Relaxed structures: LaTeCl

The amount of Br in LaTeCl was varied, by putting it in place of one Te atom in cells of 24 and 12 atoms. In each cell the atoms and the lattice relaxed.

LaTeCl (Pnma), relaxed in optB88-vdW (CP2K):
{"group": "Pnma", "cell": {"a": 8.027, "b": 4.551, "c": 9.502}, "sites": [["Cl", "4c", 0.1344, 0.75, 0.4402], ["La", "4c", 0.2382, 0.25, 0.6315], ["Te", "4c", 0.0392, 0.75, 0.8317]]}

Br substituting for Te in LaTeCl (Pnma), 12.5% Br, relaxed in r2SCAN (VASP):
24
Lattice="0 -8.9895 0 8.0276 4.4948 0.0068 0.0082 4.4948 9.4484" pbc="T T T"
Cl 5.059 -5.644 0.615
Cl 5.059 -1.098 0.615
La 2.049 -5.591 1.234
La 2.049 -1.151 1.234
Te 7.726 -3.371 1.597
Te 7.7 1.124 1.607
Te 3.699 -3.371 3.136
Br 3.751 1.124 3.09
La 6.138 -1.159 3.467
La 6.138 3.406 3.467
Cl 1.141 -5.689 4.145
Cl 1.141 -1.053 4.145
Cl 6.971 1.124 5.241
Cl 6.949 5.618 5.292
La 1.944 -3.371 5.981
La 1.903 1.124 6.053
Te 4.326 -1.099 6.304
Te 4.326 3.346 6.304
Te 0.302 -1.127 7.855
Te 0.302 3.374 7.855
La 5.944 1.124 8.204
La 5.934 5.618 8.196
Cl 2.941 1.124 8.897
Cl 2.938 5.618 8.93

Br substituting for Te in LaTeCl (Pnma), 12.5% Br, relaxed in PBEsol (Quantum ESPRESSO):
24
Lattice="0 -8.8341 0 7.9124 4.417 0.0073 0.0087 4.417 9.2861" pbc="T T T"
Cl 4.994 -5.547 0.61
Cl 4.994 -1.079 0.61
La 2.044 -5.501 1.226
La 2.044 -1.125 1.226
Te 7.622 -3.313 1.559
Te 7.599 1.104 1.563
Br 3.692 1.104 3.048
Te 3.654 -3.313 3.096
La 6.059 -1.132 3.402
La 6.059 3.34 3.402
Cl 1.12 -5.58 4.067
Cl 1.12 -1.046 4.067
Cl 6.86 1.104 5.17
Cl 6.851 5.521 5.208
La 1.893 -3.313 5.889
La 1.871 1.104 5.946
Te 4.258 -1.085 6.185
Te 4.258 3.293 6.185
Te 0.294 -1.107 7.735
Te 0.294 3.316 7.735
La 5.838 5.521 8.038
La 5.843 1.104 8.059
Cl 2.897 1.104 8.736
Cl 2.895 5.521 8.76

Br substituting for Te in LaTeCl (Pnma), 12.5% Br, relaxed in optB88-vdW (CP2K):
24
Lattice="0 -8.9973 0 8.0588 4.4986 0.0125 0.0148 4.4986 9.4918" pbc="T T T"
Cl 5.071 -5.649 0.628
Cl 5.071 -1.099 0.628
La 2.055 -5.596 1.246
La 2.055 -1.152 1.246
Te 7.75 -3.374 1.607
Te 7.716 1.125 1.612
Br 3.75 1.125 3.113
Te 3.703 -3.374 3.16
La 6.161 -1.16 3.485
La 6.161 3.41 3.485
Cl 1.141 -5.691 4.163
Cl 1.141 -1.057 4.163
Cl 7.008 1.125 5.277
Cl 6.991 5.623 5.325
La 1.955 -3.374 6.018
La 1.927 1.125 6.076
Te 4.359 -1.1 6.327
Te 4.359 3.35 6.327
Te 0.319 -1.125 7.899
Te 0.319 3.375 7.899
La 5.975 1.125 8.243
La 5.963 5.623 8.229
Cl 2.969 1.125 8.932
Cl 2.963 5.623 8.966

Br substituting for Te in LaTeCl (Pnma), 25% Br, relaxed in r2SCAN (VASP):
12
Lattice="0 -4.4568 0 -8.0577 0 -0.0294 -0.0349 0 -9.4369" pbc="T T T"
Cl -3.058 -1.114 -8.78
La -6.112 -1.114 -8.251
Te -0.36 -3.343 -7.843
Br -4.328 -3.343 -6.348
La -1.883 -1.114 -6.017
Cl -6.871 -1.114 -5.335
Cl -1.073 -3.343 -4.204
La -6.137 -3.343 -3.404
Te -3.728 -1.114 -3.178
Te -7.786 -1.114 -1.623
La -2.108 -3.343 -1.269
Cl -5.112 -3.343 -0.545

Br substituting for Te in LaTeCl (Pnma), 25% Br, relaxed in PBEsol (Quantum ESPRESSO):
12
Lattice="0 -4.3737 0 -7.9425 0 -0.0259 -0.031 0 -9.2799" pbc="T T T"
Cl -3 -1.093 -8.635
La -5.988 -1.093 -8.091
Te -0.343 -3.28 -7.726
Br -4.269 -3.28 -6.235
La -1.857 -1.093 -5.919
Cl -6.787 -1.093 -5.248
Cl -1.062 -3.28 -4.118
La -6.061 -3.28 -3.349
Te -3.678 -1.093 -3.135
Te -7.672 -1.093 -1.575
La -2.086 -3.28 -1.256
Cl -5.037 -3.28 -0.548

Br substituting for Te in LaTeCl (Pnma), 25% Br, relaxed in optB88-vdW (CP2K):
12
Lattice="0 -4.4522 0 -8.0942 0 -0.0433 -0.0512 0 -9.4874" pbc="T T T"
Cl -3.097 -1.113 -8.821
La -6.158 -1.113 -8.299
Te -0.391 -3.339 -7.891
Br -4.375 -3.339 -6.383
La -1.907 -1.113 -6.053
Cl -6.919 -1.113 -5.376
Cl -1.069 -3.339 -4.217
La -6.161 -3.339 -3.442
Te -3.734 -1.113 -3.216
Te -7.812 -1.113 -1.635
La -2.124 -3.339 -1.282
Cl -5.126 -3.339 -0.57
